Relaxed structures: SrMoO4

In SrMoO4 at 16 GPa, every Sr atom was replaced by Ca, Ba or Pb. Each began in the structure of SrMoO4, and the atoms and the lattice relaxed at 16 GPa within its symmetry.

SrMoO4 (I41/a), at 16 GPa, relaxed in PBEsol (VASP):
{"group": "I4_1/a", "origin": 2, "cell": {"a": 5.175, "c": 11.044}, "sites": [["Mo", "4a", 0, 0.25, 0.125], ["O", "16f", 0.1635, 0.4819, 0.2137], ["Sr", "4b", 0, 0.25, 0.625]]}

SrMoO4 (I41/a), at 16 GPa, relaxed in LDA (SIESTA):
{"group": "I4_1/a", "origin": 2, "cell": {"a": 5.145, "c": 10.825}, "sites": [["Mo", "4b", 0, 0.25, 0.625], ["O", "16f", 0.1707, 0.4793, 0.7159], ["Sr", "4a", 0, 0.25, 0.125]]}

CaMoO4 (I41/a), at 16 GPa, relaxed in HSE06 (VASP):
{"group": "I4_1/a", "origin": 2, "cell": {"a": 5.035, "c": 10.764}, "sites": [["Ca", "4a", 0, 0.25, 0.125], ["Mo", "4b", 0, 0.25, 0.625], ["O", "16f", 0.1651, 0.4909, 0.7139]]}

CaMoO4 (I41/a), at 16 GPa, relaxed in PBEsol (VASP):
{"group": "I4_1/a", "origin": 2, "cell": {"a": 5.011, "c": 10.622}, "sites": [["Ca", "4a", 0, 0.25, 0.125], ["Mo", "4b", 0, 0.25, 0.625], ["O", "16f", 0.1719, 0.4908, 0.7161]]}

CaMoO4 (I41/a), at 16 GPa, relaxed in LDA (SIESTA):
{"group": "I4_1/a", "origin": 2, "cell": {"a": 4.972, "c": 10.439}, "sites": [["Ca", "4b", 0, 0.25, 0.625], ["Mo", "4a", 0, 0.25, 0.125], ["O", "16f", 0.1782, 0.4898, 0.2182]]}

BaMoO4 (I41/a), at 16 GPa, relaxed in HSE06 (VASP):
{"group": "I4_1/a", "origin": 2, "cell": {"a": 5.382, "c": 11.652}, "sites": [["Ba", "4a", 0, 0.25, 0.125], ["Mo", "4b", 0, 0.25, 0.625], ["O", "16f", 0.1483, 0.4738, 0.7093]]}

BaMoO4 (I41/a), at 16 GPa, relaxed in PBEsol (VASP):
{"group": "I4_1/a", "origin": 2, "cell": {"a": 5.366, "c": 11.412}, "sites": [["Ba", "4a", 0, 0.25, 0.125], ["Mo", "4b", 0, 0.25, 0.625], ["O", "16f", 0.1575, 0.4712, 0.7119]]}

BaMoO4 (I41/a), at 16 GPa, relaxed in LDA (SIESTA):
{"group": "I4_1/a", "origin": 2, "cell": {"a": 5.353, "c": 11.191}, "sites": [["Ba", "4b", 0, 0.25, 0.625], ["Mo", "4a", 0, 0.25, 0.125], ["O", "16f", 0.1647, 0.4674, 0.2138]]}

PbMoO4 (I41/a), at 16 GPa, relaxed in HSE06 (VASP):
{"group": "I4_1/a", "origin": 2, "cell": {"a": 5.253, "c": 11.215}, "sites": [["Mo", "4b", 0, 0.25, 0.625], ["O", "16f", 0.1581, 0.4788, 0.7117], ["Pb", "4a", 0, 0.25, 0.125]]}

PbMoO4 (I41/a), at 16 GPa, relaxed in PBEsol (VASP):
{"group": "I4_1/a", "origin": 2, "cell": {"a": 5.233, "c": 10.983}, "sites": [["Mo", "4a", 0, 0.25, 0.125], ["O", "16f", 0.1672, 0.4774, 0.2144], ["Pb", "4b", 0, 0.25, 0.625]]}

PbMoO4 (I41/a), at 16 GPa, relaxed in LDA (SIESTA):
{"group": "I4_1/a", "origin": 2, "cell": {"a": 5.221, "c": 10.759}, "sites": [["Mo", "4a", 0, 0.25, 0.125], ["O", "16f", 0.1746, 0.4737, 0.2166], ["Pb", "4b", 0, 0.25, 0.625]]}
